Relaxed structures: Cu2ZnGeTe4

In Cu2ZnGeTe4, every Zn atom was replaced by Mg, Cd or Hg. Each began in the structure of Cu2ZnGeTe4, and the atoms and the lattice relaxed within its symmetry.

Cu2ZnGeTe4 (I-42m), relaxed in HSE06 (our DFT code):
{"group": "I-42m", "cell": {"a": 6.043, "c": 12.051}, "sites": [["Cu", "4d", 0, 0.5, 0.25], ["Ge", "2b", 0, 0, 0.5], ["Te", "8i", 0.2457, 0.2457, 0.6307], ["Zn", "2a", 0, 0, 0]]}

Cu2ZnGeTe4 (I-42m), relaxed in MN15 (VASP):
{"group": "I-42m", "cell": {"a": 6.017, "c": 12.065}, "sites": [["Cu", "4d", 0, 0.5, 0.25], ["Ge", "2b", 0, 0, 0.5], ["Te", "8i", 0.2453, 0.2453, 0.6293], ["Zn", "2a", 0, 0, 0]]}

Cu2MgGeTe4 (I-42m), relaxed in HSE06 (our DFT code):
{"group": "I-42m", "cell": {"a": 6.187, "c": 11.981}, "sites": [["Cu", "4d", 0, 0.5, 0.25], ["Ge", "2b", 0, 0, 0.5], ["Mg", "2a", 0, 0, 0], ["Te", "8i", 0.2361, 0.2361, 0.6341]]}

Cu2MgGeTe4 (I-42m), relaxed in MN15 (VASP):
{"group": "I-42m", "cell": {"a": 6.192, "c": 11.881}, "sites": [["Cu", "4d", 0, 0.5, 0.25], ["Ge", "2b", 0, 0, 0.5], ["Mg", "2a", 0, 0, 0], ["Te", "8i", 0.2349, 0.2349, 0.6332]]}

Cu2CdGeTe4 (I-42m), relaxed in MN15 (VASP):
{"group": "I-42m", "cell": {"a": 6.178, "c": 11.957}, "sites": [["Cd", "2a", 0, 0, 0], ["Cu", "4d", 0, 0.5, 0.25], ["Ge", "2b", 0, 0, 0.5], ["Te", "8i", 0.2336, 0.2336, 0.6343]]}

Cu2HgGeTe4 (I-42m), relaxed in HSE06 (our DFT code):
{"group": "I-42m", "cell": {"a": 6.19, "c": 12.02}, "sites": [["Cu", "4d", 0, 0.5, 0.25], ["Ge", "2b", 0, 0, 0.5], ["Hg", "2a", 0, 0, 0], ["Te", "8i", 0.234, 0.234, 0.6356]]}

Cu2HgGeTe4 (I-42m), relaxed in MN15 (VASP):
{"group": "I-42m", "cell": {"a": 6.169, "c": 11.975}, "sites": [["Cu", "4d", 0, 0.5, 0.25], ["Ge", "2b", 0, 0, 0.5], ["Hg", "2a", 0, 0, 0], ["Te", "8i", 0.2332, 0.2332, 0.6345]]}

Cu2CdGeTe4 (I-42m), held on the lattice of Cu2ZnGeTe4, relaxed in r2SCAN (our DFT code):
{"group": "I-42m", "cell": {"a": 6.026, "c": 11.987}, "sites": [["Cd", "2a", 0, 0, 0], ["Cu", "4d", 0, 0.5, 0.25], ["Ge", "2b", 0, 0, 0.5], ["Te", "8i", 0.2364, 0.2364, 0.6374]]}

Cu2CdGeTe4 (I-42m), held on the lattice of Cu2ZnGeTe4, relaxed in PBEsol (our DFT code):
{"group": "I-42m", "cell": {"a": 5.99, "c": 11.855}, "sites": [["Cd", "2a", 0, 0, 0], ["Cu", "4d", 0, 0.5, 0.25], ["Ge", "2b", 0, 0, 0.5], ["Te", "8i", 0.2381, 0.2381, 0.6386]]}

Cu2CdGeTe4 (I-42m), held on the lattice of Cu2ZnGeTe4, relaxed in HSE06 (our DFT code):
{"group": "I-42m", "cell": {"a": 6.043, "c": 12.051}, "sites": [["Cd", "2a", 0, 0, 0], ["Cu", "4d", 0, 0.5, 0.25], ["Ge", "2b", 0, 0, 0.5], ["Te", "8i", 0.235, 0.235, 0.6354]]}

Cu2CdGeTe4 (I-42m), held on the lattice of Cu2ZnGeTe4, relaxed in MN15 (VASP):
{"group": "I-42m", "cell": {"a": 6.017, "c": 12.065}, "sites": [["Cd", "2a", 0, 0, 0], ["Cu", "4d", 0, 0.5, 0.25], ["Ge", "2b", 0, 0, 0.5], ["Te", "8i", 0.2347, 0.2347, 0.6341]]}
